Crystal record: Sr3W2O9 (R-3m)

Sr3W2O9 was derived from Ba3W2O9 (R-3m) by replacing Ba by Sr.

Structure relaxed by HSE06 in our DFT code. Relaxed separately: r2SCAN (our DFT code), the machine-learned potential PET-MAD-S 1.6+D3(BJ) and r2SCAN+D3(BJ)-ATM (our DFT code).

Computing times, on virtual CPUs of a shared AMD EPYC server
Method | k-points | One run
HSE06 (our DFT code) | 6×6×6 | 63 s on 6 CPUs
r2SCAN (our DFT code) | 6×6×6 | 51 s on 1 CPU
r2SCAN+D3(BJ)-ATM (our DFT code) | 6×6×6 | 32 s on 1 CPU
DD-RSH-CAM (our DFT code) | 3×3×3 | 80 s on 1 CPU
HSE06+BSE (VASP) | 5×5×5 | not given
PET-MAD-S 1.6+D3(BJ) | n/a | under 1 s on 1 CPU
One run is the wall time to compute the 14-atom cell from scratch, at fixed geometry with those k-points, plus any analysis of its bands, orbitals and charges, which differs between methods. One run of DD-RSH-CAM (our DFT code) leaves out the run for its permittivity. The time of a method with +BSE in its name includes its semilocal bands and screening, but not the run whose gap it borrows.

Spin-orbit coupling is left out of the properties listed below, though the crystal holds W.

Trigonal, R-3m (No. 166, hexagonal axes), with a = 5.553 Å, c = 20.201 Å
O 9e (0, 1/2, 0), 18h (0.1693, 0.3386, 0.1066)
Sr 3a (0, 0, 0), 6c (0, 0, 0.2094)
W 6c (0, 0, 0.3962)

W has 6 O at 1.81 to 2.05 Å.

At 0 K, PBEsol in the program VASP finds it unstable, with imaginary vibration at the zone centre (down to 79i cm⁻¹).

Property | Method and value
Band gap (eV) | HSE06 gives 4.06, r2SCAN gives 3.02, r2SCAN+D3(BJ)-ATM gives 3.03
Formation energy (eV/atom) | HSE06 gives −2.683, r2SCAN gives −2.913
Volume per atom (Å³) | HSE06 gives 12.84, r2SCAN gives 12.84, PET-MAD-S 1.6+D3(BJ) gives 12.67, r2SCAN+D3(BJ)-ATM gives 12.74
Bulk modulus (GPa) | PET-MAD-S 1.6+D3(BJ) gives 128
Harmonic-mean electron mass (m_e) | r2SCAN gives 0.795
Shear modulus (GPa) | PET-MAD-S 1.6+D3(BJ) gives 69
Debye temperature from elasticity (K) | PET-MAD-S 1.6+D3(BJ) gives 438
Highest TO phonon at Γ (cm⁻¹) | PET-MAD-S 1.6+D3(BJ) gives 884

In HSE06 the gap is nearly direct. The hybrid DD-RSH-CAM in our DFT code disagrees on the band gap, giving 5.26 eV. Excitons were added by the Bethe-Salpeter equation (HSE06+BSE, in VASP), on r2SCAN bands moved rigidly to the gap of HSE06. In tests, such excitons' binding energies lay 10 to 90% above those of published calculations. The ions are held still. In a polar crystal their screening weakens the real binding, at times severalfold if it is well under 1 eV. The equation's k-mesh and limited bands can put its refractive index 5% off, or 10% near the absorption edge. HSE06's gap is often 1 to 3 eV too narrow in a wide-gap crystal, and about 1 eV in a thin film, which puts the excitons too low by as much, and an index up to 15% too high. In HSE06+BSE, the lowest direct exciton's binding energy is 0.74 eV, the lowest bright exciton's energy is 3.45 eV and the mean refractive index at 589 nm is 2.22. The binding energy counts from the smallest direct gap, and that exciton is dark or weak.